Relaxed structures: MgSn3O4

One point defect at a time was put into MgSn3O4: O vacancy (next to 2 Mg and 2 Sn); Sn vacancy (site 1 of 2); Mg-on-Sn antisite (site 2 of 2). The perfect cell has 32 atoms. Its lattice was held, and the atoms relaxed.

MgSn3O4 (Pmm2), relaxed in rev-vdW-DF2 (VASP):
{"group": "Pmm2", "cell": {"a": 3.824, "b": 7.74, "c": 4.831}, "sites": [["Mg", "1b", 0, 0.5, 0.8784], ["O", "1c", 0.5, 0, 0.9865], ["O", "1d", 0.5, 0.5, 0.9913], ["O", "2g", 0, 0.2468, 0.9813], ["Sn", "1a", 0, 0, 0.7426], ["Sn", "2h", 0.5, 0.2471, 0.2193]]}

A neutral O vacancy (next to 2 Mg and 2 Sn) in MgSn3O4 (Pmm2), 32-atom cell, relaxed in r2SCAN+D3(BJ) (VASP):
{"group": "Fmm2", "cell": {"a": 15.122, "b": 15.221, "c": 9.504}, "sites": [["Mg", "8d", 0.1214, 0, 0.1894], ["Mg", "8d", 0.1304, 0, 0.701], ["O", "4a", 0, 0, 0.1178], ["O", "8b", 0.25, 0.25, 0.1292], ["O", "8c", 0, 0.2455, 0.6268], ["O", "8d", 0.2464, 0, 0.135], ["O", "16e", 0.1226, 0.1278, 0.1315], ["O", "16e", 0.1258, 0.1232, 0.6357], ["Sn", "8c", 0, 0.1192, 0.5167], ["Sn", "8c", 0, 0.1279, 0.0083], ["Sn", "16e", 0.1236, 0.2498, 0.7528], ["Sn", "16e", 0.2487, 0.1245, 0.0149]]}

A neutral O vacancy (next to 2 Mg and 2 Sn) in MgSn3O4 (Pmm2), 32-atom cell, relaxed in rev-vdW-DF2 (VASP):
{"group": "Fmm2", "cell": {"a": 15.294, "b": 15.48, "c": 9.663}, "sites": [["Mg", "8d", 0.121, 0, 0.1849], ["Mg", "8d", 0.1331, 0, 0.7017], ["O", "4a", 0, 0, 0.1159], ["O", "8b", 0.25, 0.25, 0.1301], ["O", "8c", 0, 0.2456, 0.6267], ["O", "8d", 0.2455, 0, 0.1338], ["O", "16e", 0.1224, 0.1276, 0.1332], ["O", "16e", 0.1244, 0.1217, 0.6369], ["Sn", "8c", 0, 0.1228, 0.5148], ["Sn", "8c", 0, 0.128, 0.008], ["Sn", "16e", 0.1235, 0.2497, 0.7527], ["Sn", "16e", 0.2485, 0.1249, 0.0158]]}

A neutral Sn vacancy (site 1 of 2) in MgSn3O4 (Pmm2), 32-atom cell, relaxed in r2SCAN+D3(BJ) (VASP):
{"group": "Fmm2", "cell": {"a": 15.122, "b": 15.221, "c": 9.504}, "sites": [["Mg", "8b", 0.25, 0.25, 0.0644], ["Mg", "8c", 0, 0.2458, 0.0545], ["O", "8c", 0, 0.1255, 0.5113], ["O", "8c", 0, 0.1273, 0.9817], ["O", "8d", 0.1209, 0, 0.5058], ["O", "8d", 0.1373, 0, 0.0174], ["O", "16e", 0.1268, 0.2456, 0.999], ["O", "16e", 0.2437, 0.1232, 0.5162], ["Sn", "4a", 0, 0, 0.6275], ["Sn", "8d", 0.2445, 0, 0.6302], ["Sn", "16e", 0.1244, 0.1145, 0.8981], ["Sn", "16e", 0.1252, 0.1263, 0.3899]]}

A neutral Sn vacancy (site 1 of 2) in MgSn3O4 (Pmm2), 32-atom cell, relaxed in rev-vdW-DF2 (VASP):
{"group": "Fmm2", "cell": {"a": 15.294, "b": 15.48, "c": 9.663}, "sites": [["Mg", "8b", 0.25, 0.25, 0.0579], ["Mg", "8c", 0, 0.2488, 0.5448], ["O", "8c", 0, 0.1213, 0.5042], ["O", "8c", 0, 0.13, 0.9923], ["O", "8d", 0.1247, 0, 0.511], ["O", "8d", 0.1348, 0, 0.0213], ["O", "16e", 0.1268, 0.2493, 0.9935], ["O", "16e", 0.2471, 0.1233, 0.5197], ["Sn", "4a", 0, 0, 0.6255], ["Sn", "8d", 0.2473, 0, 0.6328], ["Sn", "16e", 0.1226, 0.114, 0.9019], ["Sn", "16e", 0.1285, 0.1225, 0.3892]]}

A neutral Mg-on-Sn antisite (site 2 of 2) in MgSn3O4 (Pmm2), 32-atom cell, relaxed in r2SCAN+D3(BJ) (VASP):
32
Lattice="-7.5608 0 -4.7522 7.5608 0 -4.7522 0 -7.6103 -4.7522" pbc="T T T"
Sn -0.056 -7.566 -13.024
Sn -1.814 -5.722 -10.571
Sn 1.89 -5.709 -10.646
O 1.89 -3.716 -9.742
O -3.7 -5.759 -9.494
O -1.836 -3.823 -9.473
O -1.791 -7.594 -9.435
O 5.571 -7.594 -9.435
O -5.671 -7.496 -9.355
O 0.097 -5.729 -9.408
O 3.683 -5.729 -9.408
O -0.03 -1.807 -9.406
Mg 0.064 -3.77 -8.978
Mg 3.716 -3.77 -8.978
Mg -3.727 -3.863 -8.889
Sn -3.724 -7.566 -8.272
Sn -1.967 -5.722 -5.819
Sn 1.89 -5.73 -5.783
Sn 1.89 -2.013 -5.807
Sn -1.906 -1.889 -5.797
Sn 5.687 -1.889 -5.797
Mg -5.671 -1.76 -5.188
O 1.89 -0.082 -4.826
O -0.081 -5.759 -4.742
O -1.945 -3.823 -4.72
O 0.008 -1.945 -4.682
O 3.772 -1.945 -4.682
O -3.751 -1.807 -4.654
O 1.89 -3.876 -4.566
Mg -0.053 -3.863 -4.137
Sn 0.078 -0.029 -3.572
Sn 3.702 -0.029 -3.572

A neutral Mg-on-Sn antisite (site 2 of 2) in MgSn3O4 (Pmm2), 32-atom cell, relaxed in rev-vdW-DF2 (VASP):
32
Lattice="-7.6472 0 -4.8313 7.6472 0 -4.8313 0 -7.7401 -4.8313" pbc="T T T"
Sn -0.056 -7.694 -13.233
Sn 1.912 -5.818 -10.802
Sn -1.85 -5.842 -10.742
O 1.912 -3.788 -9.884
O -1.872 -3.888 -9.67
O -1.824 -7.722 -9.574
O 5.647 -7.722 -9.574
O -3.753 -5.854 -9.632
O 0.083 -5.822 -9.56
O 3.74 -5.822 -9.56
O -5.735 -7.647 -9.504
O -0.031 -1.855 -9.537
Mg 0.045 -3.845 -9.177
Mg 3.779 -3.845 -9.177
Mg -3.783 -3.919 -9.102
Sn -3.768 -7.694 -8.402
Sn 1.912 -5.857 -5.877
Sn -1.973 -5.842 -5.911
Sn 1.912 -2.008 -5.899
Sn -1.929 -1.897 -5.884
Sn 5.753 -1.897 -5.884
Mg -5.735 -1.808 -5.215
O 1.912 -0.066 -4.881
O -0.07 -5.854 -4.8
O -1.952 -3.888 -4.838
O 1.912 -3.936 -4.7
O 0.009 -1.967 -4.747
O 3.814 -1.967 -4.747
O -3.793 -1.855 -4.706
Mg -0.04 -3.919 -4.27
Sn 0.07 -0.022 -3.621
Sn 3.753 -0.022 -3.621
